Monoclinic YScIn4N6 from first principles

This crystal was modelled from YScGa4N6 (Cm; itself made from YGa2N3 by substitution) by replacing Ga by In.

r2SCAN: meta-GGA DFT (VASP), gave the structure
PBEsol0: hybrid DFT (VASP), at the r2SCAN geometry
PBEsol: plane-wave DFT (Quantum ESPRESSO), relaxed for itself
PET-OMAD-S: machine-learned potential, relaxed for itself

Computing times, on virtual CPUs of a shared Intel Xeon server
Method | k-points | One run
r2SCAN (VASP) | 5×5×5 | not given
PBEsol (Quantum ESPRESSO) | 5×5×5 | 3.4 min on 6 CPUs
mBJ (VASP) | 5×5×5 | not given
PBEsol0 (VASP) | 3×3×3 | not given
PET-OMAD-S | n/a | under 1 s on 1 CPU
One run is the wall time to compute the 12-atom cell from scratch, at fixed geometry with those k-points, plus any analysis of its bands, orbitals and charges, which differs between methods.

Monoclinic, Cm (No. 8), with a = 6.231 Å, b = 10.784 Å, c = 5.650 Å, β = 90.1°
N 4b (0.341, 0.3279, 0.873), 4b (0.168, 0.1634, 0.375), 2a (0.324, 0, 0.860), 2a (0.656, 0, 0.391)
Sc 2a (0.327, 0, 0.489)
In 4b (0.334, 0.3311, 0.489), 4b (0.170, 0.1660, 0.988)
Y 2a (0.667, 0, 0.984)

Y has 4 N at 2.24 to 2.30 Å; Sc has 4 N at 2.09 to 2.13 Å; In has 4 N at 2.15 to 2.20 Å.

Band gap (eV): r2SCAN gives 1.67, PBEsol0 gives 2.97, PBEsol gives 1.30
Formation energy (eV/atom): r2SCAN gives −0.695, PBEsol gives −0.584, PET-OMAD-S gives −0.568
Volume per atom (Å³): r2SCAN gives 15.82, PBEsol gives 15.52, PET-OMAD-S gives 15.63
Bulk modulus (GPa): PET-OMAD-S gives 128
Harmonic-mean electron mass (m_e): r2SCAN gives 0.339, PBEsol gives 0.330

In r2SCAN the gap is indirect; the valence edge is mainly N p; the conduction edge is mainly N s, In s and N p.

At 0 K, PET-OMAD-S finds no imaginary vibration at the zone centre.